Crystal record: GdRuSi3 (Pm-3m)

The starting structure is that of TbRuGa3 (Pm-3m), with Tb replaced by Gd, and Ga replaced by Si.

Method
VASP relaxed the atoms and the lattice in PBE+U, with PBE PAW potentials (Si, Ru_pv, Gd), a 520 eV cutoff, Gaussian smearing of 0.1 eV, U = 6 eV on Gd f and 4×4×4 k-points along the computed cell's own vectors. The spins are collinear and spin–orbit coupling is left out, so no moment has an orbital part. An atom's moment is the part within a sphere round it, so the atoms' moments needn't add up to the cell's. In a test, a search of spin orders like the one below ended with antiparallel spins for three in four known antiferromagnets, and with parallel ones for seven in eight ferromagnets.

Computing times, on virtual CPUs of a shared Intel Xeon server
Method | k-points | Work | Runs | Total CPU time
PBE+U (VASP) | 4×4×4 | 1 cell of 15 atoms, relaxed | 4 | 85 min
A total includes any relaxation, mostly from another method's geometry, and further runs for band edges, spin states, other properties or references, whose cells and meshes can differ.

A machine-learned potential finds that the relaxed structure, once disturbed, distorts and gains about 53 meV per atom or more. The PBE+U formation energy is against the pure elements, each relaxed by the same method, and has no fitted corrections. In a test on known compounds, such values lay typically 0.05 eV per atom from measured enthalpies, and over 0.18 in one case of ten. It doesn't show whether the crystal is stable against other compounds.

Structure
The crystal is cubic (Pm-3m). Its 15-atom cell in extended XYZ format, in Å:
15
Lattice="6.2818 0 0 0 6.2818 0 0 0 6.2818" pbc="T T T"
Si 3.141 3.141 3.141
Si 1.291 1.291 4.991
Si 1.291 4.991 1.291
Si 4.991 1.291 1.291
Si 4.991 4.991 4.991
Si 4.991 4.991 1.291
Si 4.991 1.291 4.991
Si 1.291 4.991 4.991
Si 1.291 1.291 1.291
Ru 0 0 3.141
Ru 0 3.141 0
Ru 3.141 0 0
Gd 3.141 3.141 0
Gd 3.141 0 3.141
Gd 0 3.141 3.141

Spin moments in μB, in the same order of atoms:
PBE+U: 0.00 0.00 0.00 0.00 0.00 0.00 0.00 0.00 0.00 −0.01 −0.01 0.00 6.88 6.88 −6.89

Results
Net spin moment of the 15-atom cell: PBE+U gives 7.01 μB
Formation energy: PBE+U gives −0.483 eV/atom
Volume: PBE+U gives 16.53 Å³ per atom

In PBE+U the state given has antiparallel spins that don't cancel, and no gap or one of under 0.1 eV. Its spins started with sizes of 7 μB on Gd. The crystal was first relaxed from a start with parallel spins, and one other pattern of signs was then tried at that geometry. That lay 3 meV per atom of Gd below the first state, so it was relaxed in its turn and is the one given. The first had parallel spins, with a net moment of 21.01 μB for this cell. So small a difference leaves the true order open. The relaxation kept the symmetry of the atoms and their starting spins. Any distortions of under 0.02 Å were then averaged out.